Relaxed structures: Hg2Zn2STe3

One point defect at a time was put into Hg2Zn2STe3: Zn vacancy (next to 4 Te); Zn-on-Hg antisite (next to 2 S and 2 Te); Te-on-Hg antisite (next to 2 S and 2 Te). The perfect cell has 32 atoms. Its lattice was held, and the atoms relaxed.

A neutral Zn vacancy (next to 4 Te) in Hg2Zn2STe3 (Cm), 32-atom cell, relaxed in r2SCAN:
31
Lattice="-3.4934 -4.3705 6.6637 -3.4934 4.3705 6.6637 -12.7015 4.3705 -6.6738" pbc="T T T"
Hg -10.659 4.348 -2.855
Zn -7.014 2.185 -2.197
Te -12.793 4.342 -0.999
Hg -4.279 -0.196 0.604
Hg -12.399 6.556 0.703
Hg -12.381 2.185 0.817
Zn -8.46 0.037 1.121
Zn -16.558 2.185 1.143
Zn -8.46 4.334 1.121
Zn -16.538 6.556 1.181
Te -1.783 -0.01 1.862
Te -9.849 2.185 1.913
S -6.395 0.013 2.253
S -14.52 2.185 2.302
S -14.479 6.556 2.287
Hg -6.288 -2.185 3.657
Hg -14.153 4.393 3.809
Hg -6.285 2.185 3.854
Zn -2.41 -0.013 4.438
Te -3.758 -2.185 5.125
Te -11.691 0.074 5.107
Te -3.732 2.185 5.148
Te -11.691 4.297 5.107
Te -8.57 2.185 5.483
Te -8.188 -2.185 5.719
Te -16.286 4.398 5.665
Hg -7.773 0.196 7.268
Te -5.277 0.01 8.526
Te -13.35 2.185 8.525
S -9.889 -0.013 8.916
Zn -5.904 0.013 11.102

A neutral Zn vacancy (next to 4 Te) in Hg2Zn2STe3 (Cm), 32-atom cell, relaxed in PBEsol:
31
Lattice="-3.4677 -4.3315 6.6169 -3.4677 4.3315 6.6169 -12.5772 4.3315 -6.6106" pbc="T T T"
Hg -10.544 4.325 -2.834
Zn -6.955 2.166 -2.168
Te -12.656 4.304 -0.985
Hg -4.272 -0.202 0.601
Hg -12.293 6.497 0.711
Hg -12.262 2.166 0.812
Zn -8.392 0.042 1.118
Zn -8.392 4.289 1.118
Zn -16.418 2.166 1.153
Zn -16.377 6.497 1.194
Te -1.778 -0.015 1.842
Te -9.763 2.166 1.957
S -6.332 0.012 2.252
S -14.377 2.166 2.297
S -14.326 6.497 2.302
Hg -6.227 -2.166 3.641
Hg -6.24 2.166 3.823
Hg -14.011 4.338 3.783
Zn -2.39 -0.01 4.404
Te -3.728 -2.166 5.092
Te -11.559 0.108 5.08
Te -3.708 2.166 5.118
Te -11.559 4.223 5.08
Te -8.546 2.166 5.417
Te -16.124 4.359 5.632
Te -8.114 -2.166 5.687
Hg -7.74 0.202 7.218
Te -5.245 0.015 8.459
Te -13.232 2.166 8.48
S -9.8 -0.012 8.869
Zn -5.857 0.01 11.021

A neutral Zn-on-Hg antisite (next to 2 S and 2 Te) in Hg2Zn2STe3 (Cm), 32-atom cell, relaxed in r2SCAN:
32
Lattice="-3.4934 -4.3705 6.6637 -3.4934 4.3705 6.6637 -12.7015 4.3705 -6.6738" pbc="T T T"
Hg -10.752 4.37 -2.823
Zn -7.03 2.125 -2.265
Te -4.719 2.164 -1.014
Te -12.828 4.37 -0.98
Hg -4.24 0 0.698
Hg -12.445 2.151 0.694
Hg -12.445 6.59 0.694
Zn -8.478 0 1.124
Zn -16.542 2.235 1.213
Zn -8.479 4.37 1.161
Zn -16.542 6.506 1.213
Te -9.874 2.183 1.84
Te -1.714 0 1.887
S -6.394 0 2.235
S -14.482 2.314 2.37
S -14.482 6.427 2.37
Zn -14.292 4.37 3.605
Hg -6.169 -2.163 3.729
Hg -6.169 2.163 3.729
Zn -2.421 0 4.429
Zn -10.523 2.245 4.398
Te -11.959 4.37 5.049
Te -11.75 0 5.124
Te -3.699 -2.192 5.171
Te -3.699 2.192 5.171
Te -8.213 2.207 5.65
Te -16.167 4.37 5.556
Hg -7.865 0 7.332
Te -5.319 0 8.532
Te -13.368 2.187 8.504
S -9.911 0 8.949
Zn -5.847 0 11.124

A neutral Zn-on-Hg antisite (next to 2 S and 2 Te) in Hg2Zn2STe3 (Cm), 32-atom cell, relaxed in PBEsol:
32
Lattice="-3.4677 -4.3315 6.6169 -3.4677 4.3315 6.6169 -12.5772 4.3315 -6.6106" pbc="T T T"
Hg -10.658 4.332 -2.836
Zn -6.966 2.113 -2.235
Te -4.667 2.144 -1.002
Te -12.697 4.332 -0.968
Hg -4.22 0 0.706
Hg -12.335 2.139 0.701
Hg -12.335 6.524 0.701
Zn -8.402 0 1.126
Zn -16.392 2.211 1.216
Zn -8.405 4.332 1.159
Zn -16.392 6.452 1.216
Te -9.785 2.163 1.842
Te -1.705 0 1.876
S -6.328 0 2.237
S -14.338 2.283 2.365
S -14.338 6.38 2.365
Zn -14.16 4.332 3.597
Hg -6.119 -2.151 3.697
Hg -6.119 2.151 3.697
Zn -2.405 0 4.403
Zn -10.434 2.219 4.382
Te -11.855 4.332 5.032
Te -3.675 -2.174 5.138
Te -11.66 0 5.102
Te -3.675 2.174 5.138
Te -16.013 4.332 5.532
Te -8.134 2.187 5.615
Hg -7.8 0 7.286
Te -5.275 0 8.477
Te -13.253 2.168 8.459
S -9.815 0 8.894
Zn -5.803 0 11.05

A neutral Te-on-Hg antisite (next to 2 S and 2 Te) in Hg2Zn2STe3 (Cm), 32-atom cell, relaxed in r2SCAN:
32
Lattice="-3.4934 -4.3705 6.6637 -3.4934 4.3705 6.6637 -12.7015 4.3705 -6.6738" pbc="T T T"
Hg -10.764 4.37 -2.664
Zn -7.166 2.053 -2.001
Te -4.772 2.166 -0.91
Te -12.933 4.37 -0.67
Hg -12.15 1.839 0.481
Hg -4.472 0 0.832
Zn -16.59 2.046 1.074
Zn -16.59 6.695 1.074
Zn -8.375 0 1.392
Zn -8.606 4.37 1.354
Te -1.865 0 1.906
S -14.468 1.74 2.03
S -14.468 7.001 2.03
Te -9.927 2.146 2.096
Te -14.267 4.37 2.336
S -6.48 4.37 2.373
S -6.376 0 2.549
Hg -6.174 -2.264 3.903
Hg -6.174 2.264 3.903
Zn -2.396 0 4.485
Zn -10.659 2.317 4.663
Te -15.878 4.37 4.974
Te -3.61 -2.27 5.086
Te -3.61 2.27 5.086
Te -11.834 0 5.357
Te -12.025 4.37 5.452
Te -8.265 2.205 5.754
Hg -15.644 2.531 7.145
Hg -7.9 0 7.45
Te -5.24 0 8.295
Te -13.42 2.224 8.759
Zn -5.719 0 10.874

A neutral Te-on-Hg antisite (next to 2 S and 2 Te) in Hg2Zn2STe3 (Cm), 32-atom cell, relaxed in PBEsol:
32
Lattice="-3.4677 -4.3315 6.6169 -3.4677 4.3315 6.6169 -12.5772 4.3315 -6.6106" pbc="T T T"
Hg -10.69 4.332 -2.586
Zn -7.105 2.027 -1.995
Te -4.723 2.143 -0.911
Te -12.821 4.332 -0.623
Hg -12.096 1.804 0.534
Hg -4.411 0 0.821
Zn -16.431 2.035 1.077
Zn -16.431 6.628 1.077
Zn -8.522 4.332 1.343
Zn -8.305 0 1.375
Te -1.836 0 1.903
S -14.328 1.707 2.046
S -14.328 6.956 2.046
Te -9.831 2.125 2.08
Te -14.125 4.332 2.327
S -6.304 0 2.52
Hg -6.125 -2.239 3.852
Hg -6.125 2.239 3.852
Zn -18.23 4.332 4.207
Zn -2.381 0 4.464
Zn -10.573 2.304 4.622
Te -15.708 4.332 4.969
Te -3.585 -2.254 5.05
Te -3.585 2.254 5.05
Te -11.715 0 5.322
Te -11.968 4.332 5.396
Te -8.191 2.189 5.706
Hg -15.564 2.528 7.151
Hg -7.821 0 7.385
Te -5.177 0 8.247
Te -13.299 2.206 8.697
S -9.867 0 8.97
